Relaxed structures: Sc2Ge2Te5

Shear strain was applied to Sc2Ge2Te5 between [1-100] and [0001]. The strain is the decrease of the right angle between them, in hundredths of a radian. Indices refer to the conventional cell of the ordered crystal (P-3m1). Only the atoms relaxed in the strained cells.

Sc2Ge2Te5 (P-3m1), +2.25% shear strain between [1-100] and [0001], relaxed in rev-vdW-DF2 (Quantum ESPRESSO):
{"group": "C2/m", "cell": {"a": 7.222, "b": 4.169, "c": 17.074, "beta": 91.29}, "sites": [["Ge", "4i", 0.1695, 0.5, 0.1011], ["Sc", "4i", 0.0108, 0, 0.3161], ["Te", "2a", 0, 0, 0], ["Te", "4i", 0.1588, 0.5, 0.795], ["Te", "4i", 0.1818, 0.5, 0.4047]]}

Sc2Ge2Te5 (P-3m1), +4.5% shear strain between [1-100] and [0001], relaxed in rev-vdW-DF2 (Quantum ESPRESSO):
{"group": "C2/m", "cell": {"a": 7.224, "b": 4.169, "c": 17.077, "beta": 92.58}, "sites": [["Ge", "4i", 0.1753, 0.5, 0.1008], ["Sc", "4i", 0.0258, 0, 0.3155], ["Te", "2a", 0, 0, 0], ["Te", "4i", 0.1485, 0.5, 0.7954], ["Te", "4i", 0.2013, 0.5, 0.4039]]}

Sc2Ge2Te5 (P-3m1), +6.75% shear strain between [1-100] and [0001], relaxed in rev-vdW-DF2 (Quantum ESPRESSO):
{"group": "C2/m", "cell": {"a": 7.226, "b": 4.169, "c": 17.083, "beta": 93.87}, "sites": [["Ge", "4i", 0.181, 0.5, 0.1006], ["Sc", "4i", 0.0439, 0, 0.3148], ["Te", "2a", 0, 0, 0], ["Te", "4i", 0.137, 0.5, 0.7959], ["Te", "4i", 0.2242, 0.5, 0.403]]}
